Co2BiSbO8 (Immm)

Co2BiSbO8 was derived from FeBiO4 (Cmmm) by replacing 50% of the Bi by Sb in an ordered pattern, then replacing Fe by Co.

How was it computed?
Structure relaxed by PBEsol in our DFT code. Also run on that structure: PBEsol+U (VASP; U = 4.3 eV on Fe d, U = 4 eV on Co d, U = 6.2 eV on Ni d). Relaxed separately: the machine-learned potential MACE-MPA-0.

Computing times, on virtual CPUs of a shared Intel Xeon server
Method | k-points | One run
PBEsol (our DFT code) | 7×7×7 | 1.7 min on 1 CPU
PBEsol+U (VASP) | 7×7×7 | not given
r2SCAN (VASP) | 7×7×7 | not given
mBEEF (VASP) | 7×7×7 | not given
HSE12s (our DFT code) | 4×4×4 | 1.8 min on 2 CPUs
HSE06 (our DFT code) | 4×4×4 | 95 s on 2 CPUs
MACE-MPA-0 | n/a | under 1 s on 1 CPU
One run is the wall time to compute the 12-atom cell from scratch, at fixed geometry with those k-points, plus any analysis of its bands, orbitals and charges, which differs between methods.

The properties listed below are for a state with no moment on Co. The density of states is a broadened average over interpolated bands, and can be 20% or more from the value at the Fermi level itself.

Where are the atoms?
{"space_group": "Immm (No. 71)", "abc_angstrom": [6.279, 6.395, 6.406], "angles": [90, 90, 90], "sites": [["O", "4j", 0, 0.5, 0.1825], ["O", "4i", 0, 0, 0.3279], ["O", "8n", 0.2637, 0.2092, 0], ["Co", "4f", 0.2453, 0, 0.5], ["Sb", "2b", 0.5, 0, 0], ["Bi", "2a", 0, 0, 0]]}

What does the calculation predict?
Formation energy (eV/atom): PBEsol gives −1.037
Volume per atom (Å³): PBEsol gives 10.72, MACE-MPA-0 gives 11.77
Bulk modulus (GPa): MACE-MPA-0 gives 121
Density of states within 0.4 eV of E_F (states/eV per atom): PBEsol gives 0.52, PBEsol+U gives 0.22
Highest phonon at Γ (cm⁻¹): PBEsol gives 700, MACE-MPA-0 gives 576

It has no band gap in PBEsol, and the states at the Fermi level are mainly Co d and O p. PBEsol+DMFT in the program w2dynamics has no result, as its moments came out too far above those with which the cell was relaxed.

What is known of its stability?
At 0 K, PBEsol finds it unstable, with imaginary vibration at the zone centre (down to 95i cm⁻¹).